Relaxed structures: HfPt4Se9Te

One point defect at a time was put into HfPt4Se9Te: Te-on-Se antisite (site 4 of 9); Pt vacancy (site 4 of 4). The perfect cell has 45 atoms. Its lattice was held, and the atoms relaxed.

A neutral Te-on-Se antisite (site 4 of 9) in HfPt4Se9Te (P3m1), 45-atom cell, relaxed in r2SCAN+D3(BJ):
{"group": "P31m", "cell": {"a": 6.488, "c": 27.551}, "sites": [["Hf", "3c", 0, 0.3333, 0.4064], ["Pt", "3c", 0, 0.3328, 0.6142], ["Pt", "3c", 0, 0.3333, 0.1814], ["Pt", "3c", 0, 0.3334, 0.9949], ["Pt", "3c", 0, 0.338, 0.8079], ["Se", "1a", 0, 0, 0.1349], ["Se", "1a", 0, 0, 0.567], ["Se", "1a", 0, 0, 0.9484], ["Se", "2b", "1/3", "2/3", 0.1349], ["Se", "2b", "1/3", "2/3", 0.5674], ["Se", "2b", "1/3", "2/3", 0.761], ["Se", "2b", "1/3", "2/3", 0.9481], ["Se", "3c", 0, 0.6653, 0.6606], ["Se", "3c", 0, 0.6667, 0.4617], ["Se", "3c", 0, 0.6667, 0.2283], ["Se", "3c", 0, 0.6671, 0.0415], ["Se", "3c", 0, 0.6724, 0.8552], ["Te", "1a", 0, 0, 0.3385], ["Te", "1a", 0, 0, 0.7553], ["Te", "2b", "1/3", "2/3", 0.3384]]}

A neutral Te-on-Se antisite (site 4 of 9) in HfPt4Se9Te (P3m1), 45-atom cell, relaxed in rVV10:
{"group": "P31m", "cell": {"a": 6.636, "c": 27.346}, "sites": [["Hf", "3c", 0, 0.3333, 0.4063], ["Pt", "3c", 0, 0.3326, 0.614], ["Pt", "3c", 0, "1/3", 0.1821], ["Pt", "3c", 0, 0.3334, 0.9949], ["Pt", "3c", 0, 0.338, 0.8076], ["Se", "1a", 0, 0, 0.1343], ["Se", "1a", 0, 0, 0.5655], ["Se", "1a", 0, 0, 0.9471], ["Se", "2b", "1/3", "2/3", 0.1343], ["Se", "2b", "1/3", "2/3", 0.5659], ["Se", "2b", "1/3", "2/3", 0.7593], ["Se", "2b", "1/3", "2/3", 0.9468], ["Se", "3c", 0, 0.665, 0.6617], ["Se", "3c", 0, 0.6667, 0.4624], ["Se", "3c", 0, 0.6667, 0.2302], ["Se", "3c", 0, 0.667, 0.0429], ["Se", "3c", 0, 0.6719, 0.8562], ["Te", "1a", 0, 0, 0.3372], ["Te", "1a", 0, 0, 0.7538], ["Te", "2b", "1/3", "2/3", 0.3372]]}

A neutral Pt vacancy (site 4 of 4) in HfPt4Se9Te (P3m1), 45-atom cell, relaxed in r2SCAN+D3(BJ):
{"group": "P31m", "cell": {"a": 6.488, "c": 27.551}, "sites": [["Hf", "1a", 0, 0, 0.3968], ["Hf", "2b", "1/3", "2/3", 0.3965], ["Pt", "1a", 0, 0, 0.0035], ["Pt", "1a", 0, 0, 0.6125], ["Pt", "1a", 0, 0, 0.8107], ["Pt", "2b", "1/3", "2/3", 0.0037], ["Pt", "2b", "1/3", "2/3", 0.1811], ["Pt", "2b", "1/3", "2/3", 0.6125], ["Pt", "2b", "1/3", "2/3", 0.8108], ["Se", "3c", 0, 0.3333, 0.4518], ["Se", "3c", 0, 0.3333, 0.8577], ["Se", "3c", 0, 0.3333, 0.6593], ["Se", "3c", 0, 0.336, 0.051], ["Se", "3c", 0, 0.3376, 0.2273], ["Se", "3c", 0, 0.6541, 0.1336], ["Se", "3c", 0, 0.6666, 0.5654], ["Se", "3c", 0, 0.6667, 0.9571], ["Se", "3c", 0, 0.6668, 0.7638], ["Te", "3c", 0, 0.6658, 0.3281]]}

A neutral Pt vacancy (site 4 of 4) in HfPt4Se9Te (P3m1), 45-atom cell, relaxed in rVV10:
{"group": "P31m", "cell": {"a": 6.636, "c": 27.346}, "sites": [["Hf", "1a", 0, 0, 0.4013], ["Hf", "2b", "1/3", "2/3", 0.401], ["Pt", "1a", 0, 0, 0.6149], ["Pt", "1a", 0, 0, 0.8079], ["Pt", "1a", 0, 0, 0.9989], ["Pt", "2b", "1/3", "2/3", 0.1821], ["Pt", "2b", "1/3", "2/3", 0.6149], ["Pt", "2b", "1/3", "2/3", 0.808], ["Pt", "2b", "1/3", "2/3", 0.9989], ["Se", "3c", 0, 0.3332, 0.4571], ["Se", "3c", 0, 0.3333, 0.6629], ["Se", "3c", 0, 0.3335, 0.8563], ["Se", "3c", 0, 0.335, 0.2291], ["Se", "3c", 0, 0.3366, 0.048], ["Se", "3c", 0, 0.6548, 0.1331], ["Se", "3c", 0, 0.6666, 0.5665], ["Se", "3c", 0, 0.6669, 0.7597], ["Se", "3c", 0, 0.6669, 0.951], ["Te", "3c", 0, 0.6658, 0.3314]]}
